Au3BrI2 (Imm2)

This crystal was derived from Ag3BrI2 (Imm2) by replacing Ag by Au.

How was it computed?
VASP relaxed the cell in PBEsol, with PBE PAW potentials (Br, I, Au), a 500 eV cutoff, Gaussian smearing of 0.02 eV. That geometry also served for the hybrid HSE06 (VASP). A copy was also relaxed with the machine-learned potential PET-OMAD-S.

Computing times, on virtual CPUs of a shared Intel Xeon server
Method | k-points | One run
PBEsol (VASP) | 6×6×6 | not given
TASK (GPAW) | 6×6×6 | 10 min on 2 CPUs
HSEsol (VASP) | 4×4×4 | not given
HSE06 (VASP) | 4×4×4 | not given
PET-OMAD-S | n/a | under 1 s on 1 CPU
One run is the wall time to compute the 6-atom cell from scratch, at fixed geometry with those k-points, plus any analysis of its bands, orbitals and charges, which differs between methods. Semilocal runs correct the energies, forces and stresses of HSEsol (VASP) and HSE06 (VASP) for a coarse k-mesh, and a single run's time leaves them out.

An atom moved by 1.2 Å as the cell relaxed, so its bonds may not be those that it was built with. The cell's proportions changed by 28% as it relaxed. A machine-learned potential finds that this structure, once disturbed, distorts and gains at least 87 meV per atom. Spin-orbit coupling is left out of the properties listed below, though the crystal holds I. The formation energy's elemental references include the Br2 molecule and the I2 molecule. The HSE06 k-mesh is coarse, which can put its gap about 0.05 eV off.

What does the calculation predict?
Property | PBEsol | HSE06 | PET-OMAD-S
Band gap (eV) | 0.14 | 1.05 | n/a
Formation energy (eV/atom) | −0.022 | n/a | 0.032
Volume per atom (Å³) | 31.39 | n/a | 32.14
Harmonic-mean electron mass (m_e) | n/a | 0.220 | n/a

Local-orbital PBEsol in the program SIESTA has no result, as its relaxation didn't settle in 14 steps.

What is known of its stability?
At 0 K, PBEsol finds a vibration that is very soft or unstable.

Where are the atoms?
data_Au3BrI2
_symmetry_space_group_name_H-M 'Imm2'
_symmetry_Int_Tables_number 44
_cell_length_a 4.517
_cell_length_b 11.814
_cell_length_c 7.058
_cell_angle_alpha 90
_cell_angle_beta 90
_cell_angle_gamma 90
loop_
_atom_site_label
_atom_site_fract_x
_atom_site_fract_y
_atom_site_fract_z
Br1 0 0.5 0.3102
Au1 0 0 0.9555
Au2 0 0.244 0.964
I1 0 0.1634 0.3197